Relaxed structures: Ta2Se3Te

In Ta2Se3Te, every Ta atom was replaced by V or Nb. Each began in the structure of Ta2Se3Te, and the atoms and the lattice relaxed within its symmetry.

Nb2Se3Te (P3m1), relaxed in PBE+D3(BJ) (VASP):
{"group": "P3m1", "cell": {"a": 3.479, "c": 24.8}, "sites": [["Nb", "1b", "1/3", "2/3", 0.0099], ["Nb", "1b", "1/3", "2/3", 0.2505], ["Nb", "1b", "1/3", "2/3", 0.4933], ["Nb", "1b", "1/3", "2/3", 0.7545], ["Se", "1a", 0, 0, 0.1838], ["Se", "1a", 0, 0, 0.3172], ["Se", "1a", 0, 0, 0.5601], ["Se", "1c", "2/3", "1/3", 0.0758], ["Se", "1c", "2/3", "1/3", 0.4262], ["Se", "1c", "2/3", "1/3", 0.8197], ["Te", "1a", 0, 0, 0.9319], ["Te", "1c", "2/3", "1/3", 0.6771]]}

V2Se3Te (P3m1), held on the lattice of Ta2Se3Te, spin-polarized, relaxed in PBE+D3(BJ) (VASP):
{"group": "P3m1", "cell": {"a": 3.487, "c": 25.071}, "sites": [["Se", "1a", 0, 0, 0.1884], ["Se", "1a", 0, 0, 0.3116], ["Se", "1a", 0, 0, 0.5504], ["Se", "1c", "2/3", "1/3", 0.0716], ["Se", "1c", "2/3", "1/3", 0.4298], ["Se", "1c", "2/3", "1/3", 0.8146], ["Te", "1a", 0, 0, 0.9411], ["Te", "1c", "2/3", "1/3", 0.6828], ["V", "1b", "1/3", "2/3", 0.0139], ["V", "1b", "1/3", "2/3", 0.2501], ["V", "1b", "1/3", "2/3", 0.49], ["V", "1b", "1/3", "2/3", 0.7558]]}
